Relaxed structures: ReTe2

The amount of Bi in ReTe2 was varied, by putting it in place of one Te atom in cells of 24 and 12 atoms. In each cell the atoms and the lattice relaxed.

Bi substituting for Te in ReTe2 (Pa-3), 6.25% Bi, relaxed in PBEsol (VASP):
{"group": "R3", "cell": {"a": 9.205, "c": 22.377}, "sites": [["Bi", "3a", 0, 0, 0.8189], ["Re", "3a", 0, 0, 0.4987], ["Re", "3a", 0, 0, 0.9975], ["Re", "9b", 0.0011, 0.5031, 0.0002], ["Re", "9b", 0.1711, 0.343, 0.834], ["Te", "3a", 0, 0, 0.1831], ["Te", "3a", 0, 0, 0.3195], ["Te", "3a", 0, 0, 0.683], ["Te", "9b", 0.0113, 0.2568, 0.4389], ["Te", "9b", 0.0128, 0.2586, 0.9389], ["Te", "9b", 0.0904, 0.6789, 0.2273], ["Te", "9b", 0.0912, 0.6785, 0.7271]]}

Bi substituting for Te in ReTe2 (Pa-3), 12.5% Bi, relaxed in PBEsol (VASP):
{"group": "R3", "cell": {"a": 9.351, "c": 10.885}, "sites": [["Bi", "3a", 0, 0, 0.3358], ["Re", "3a", 0, 0, 0.0233], ["Re", "9b", 0.1677, 0.3478, 0.3295], ["Te", "3a", 0, 0, 0.6307], ["Te", "9b", 0.0099, 0.7421, 0.1224], ["Te", "9b", 0.0939, 0.4202, 0.5515]]}
